Relaxed structures: Sc2InAlN4

In Sc2InAlN4, every Al atom was replaced by Ga or Y. Each began in the structure of Sc2InAlN4, and the atoms and the lattice relaxed within its symmetry.

Sc2InAlN4 (Cmmm), relaxed in rev-vdW-DF2 (VASP):
{"group": "Cmmm", "cell": {"a": 6.299, "b": 8.942, "c": 3.129}, "sites": [["Al", "2c", 0, 0.5, 0.5], ["In", "2d", 0, 0, 0.5], ["N", "4g", 0.2242, 0.5, 0], ["N", "4j", 0, 0.2594, 0.5], ["Sc", "4e", 0.25, 0.25, 0]]}

Sc2InYN4 (Cmmm), relaxed in rev-vdW-DF2 (VASP):
{"group": "Cmmm", "cell": {"a": 6.501, "b": 9.375, "c": 3.298}, "sites": [["In", "2d", 0, 0, 0.5], ["N", "4g", 0.2476, 0, 0], ["N", "4j", 0, 0.2523, 0.5], ["Sc", "4e", 0.25, 0.25, 0], ["Y", "2c", 0, 0.5, 0.5]]}
